Computed properties of Li6CdO4 (P42/nmc)

Li6CdO4 was derived from Li6ZnO4 (P42/nmc) by replacing Zn by Cd.

VASP relaxed the cell in PBE, with PBE PAW potentials (Li_sv, O, Cd), a 520 eV cutoff, Gaussian smearing of 0.02 eV. That geometry also served for the hybrid HSE06 (VASP) and SCAN (VASP). A copy was also relaxed with the machine-learned potential MACE-MPA-0.

Computing times, on virtual CPUs of a shared server
Method | k-points | One run
PBE (VASP) | 3×3×4 | 1.7 min on 1 CPU
SCAN (VASP) | 3×3×4 | 34 min on 2 CPUs
HSE06 (VASP) | 2×2×2 | 5.4 min on 2 CPUs
MACE-MPA-0 | n/a | 1.1 s on 1 CPU
One run is the wall time to compute the 22-atom cell from scratch, at fixed geometry with those k-points, plus any analysis of its bands, orbitals and charges, which differs between methods.

Property | Method and value
Band gap (eV) | PBE gives 2.76, HSE06 gives 4.29, SCAN gives 3.25
Formation energy (eV/atom) | PBE gives −1.705
Volume per atom (Å³) | PBE gives 10.11, MACE-MPA-0 gives 10.21
Mean static permittivity | PBE gives 19.6
Bulk modulus (GPa) | PBE gives 79, MACE-MPA-0 gives 81
Harmonic-mean electron mass (m_e) | PBE gives 0.532, SCAN gives 0.567
Harmonic-mean hole mass (m_e) | PBE gives 1.70, SCAN gives 1.87

In PBE the gap is direct; the valence edge is mainly O p.

At 0 K, PBE finds it unstable, with imaginary vibration at the zone centre (down to 71i cm⁻¹).

The crystal is tetragonal (P42/nmc). Its primitive cell in POSCAR format:
Li6CdO4
1.0
6.8245 0 0
0 6.8245 0
0 0 4.7768
Li O Cd
12 8 2
Direct
0 0.5 0.4906
0.5 0 0.0094
0.7132 0.2868 0.5
0.7868 0.7868 0
0.2132 0.2132 0
0.2868 0.7132 0.5
0.7868 0.2132 0
0.7132 0.7132 0.5
0.2868 0.2868 0.5
0.5 0 0.5094
0 0.5 0.9906
0.2132 0.7868 0
0.2747 0 0.2551
0.5 0.7747 0.7551
0.7747 0.5 0.2449
0 0.7253 0.7449
0 0.2747 0.7449
0.5 0.2253 0.7551
0.7253 0 0.2551
0.2253 0.5 0.2449
0.5 0.5 0
0 0 0.5

Cd has 4 O at 2.21 Å.